Relaxed structures: Rh5Cu

Films of Rh5Cu with (110) faces were cut to different thicknesses. Each has the bulk's composition, and bare surfaces. Indices refer to the conventional cell of the ordered crystal (C2/m). On the cubic axes of the simpler crystal in which Cu and Rh aren't told apart, (110) is of the type {311}. The in-plane lattice was held at the bulk's, and all atoms relaxed.

The (110) surface of Rh5Cu (C2/m), 6.8 Å film, relaxed in r2SCAN:
12
Lattice="5.3507 0.0007 0 -1.3432 4.4165 0 0 0 18.6549" pbc="T T F"
Rh 1.381 0.317 6.617
Rh 3.975 0.381 6.62
Cu 1.35 2.742 7.551
Rh 4.04 2.824 7.622
Rh 2.651 0.788 8.749
Rh 0.007 0.817 8.782
Rh 0.012 3.211 9.906
Rh 2.657 3.182 9.873
Rh 3.975 1.176 11.033
Cu 1.313 1.257 11.103
Rh 4.039 3.618 12.035
Rh 1.283 3.682 12.038

The (110) surface of Rh5Cu (C2/m), 6.8 Å film, relaxed in PBEsol:
12
Lattice="5.3213 0 0 -1.3364 4.3958 0 0 0 18.6549" pbc="T T F"
Rh 1.372 0.319 6.628
Rh 3.961 0.377 6.632
Cu 1.345 2.73 7.559
Rh 4.02 2.805 7.626
Rh 0.002 0.811 8.787
Rh 2.638 0.782 8.759
Rh 0.01 3.197 9.896
Rh 2.646 3.169 9.868
Rh 3.949 1.175 11.029
Cu 1.304 1.25 11.096
Rh 4.009 3.603 12.023
Rh 1.277 3.66 12.027

The (110) surface of Rh5Cu (C2/m), 13.6 Å film, relaxed in r2SCAN:
24
Lattice="5.3507 0.0007 0 -1.3432 4.4165 0 0 0 25.4457" pbc="T T F"
Rh 1.385 0.295 6.579
Rh 3.961 0.38 6.607
Cu 1.351 2.729 7.542
Rh 4.037 2.826 7.598
Rh 2.651 0.79 8.741
Rh -0.004 0.817 8.75
Rh -0.005 3.212 9.9
Rh 2.663 3.215 9.881
Cu 1.328 1.194 11.02
Rh 3.998 1.195 11.02
Rh 1.32 3.592 12.131
Rh 4.005 3.601 12.162
Rh 0 1.601 13.315
Rh 2.665 1.592 13.284
Cu -0.008 3.998 14.426
Rh 2.672 3.998 14.425
Rh 1.324 1.98 15.546
Rh 4.008 1.978 15.565
Rh -1.331 4.402 16.705
Rh 1.324 4.375 16.696
Rh 2.633 2.367 17.848
Cu -0.031 2.463 17.904
Rh 4.053 0.396 18.839
Rh 1.279 0.48 18.866

The (110) surface of Rh5Cu (C2/m), 13.6 Å film, relaxed in PBEsol:
24
Lattice="5.3213 0 0 -1.3364 4.3958 0 0 0 25.4457" pbc="T T F"
Rh 1.372 0.3 6.61
Rh 3.947 0.374 6.634
Cu 1.34 2.719 7.57
Rh 4.012 2.803 7.622
Rh -0.006 0.808 8.772
Rh 2.637 0.786 8.766
Rh -0.005 3.196 9.912
Rh 2.652 3.199 9.895
Cu 1.321 1.188 11.03
Rh 3.977 1.188 11.029
Rh 1.313 3.575 12.137
Rh 3.979 3.582 12.162
Rh -0.001 1.593 13.309
Rh 2.654 1.586 13.284
Cu -0.009 3.979 14.415
Rh 2.656 3.98 14.417
Rh 1.317 1.972 15.534
Rh 3.981 1.968 15.551
Rh -1.325 4.382 16.679
Rh 1.318 4.359 16.674
Rh 2.622 2.364 17.824
Cu -0.028 2.448 17.876
Rh 4.023 0.398 18.812
Rh 1.276 0.472 18.835
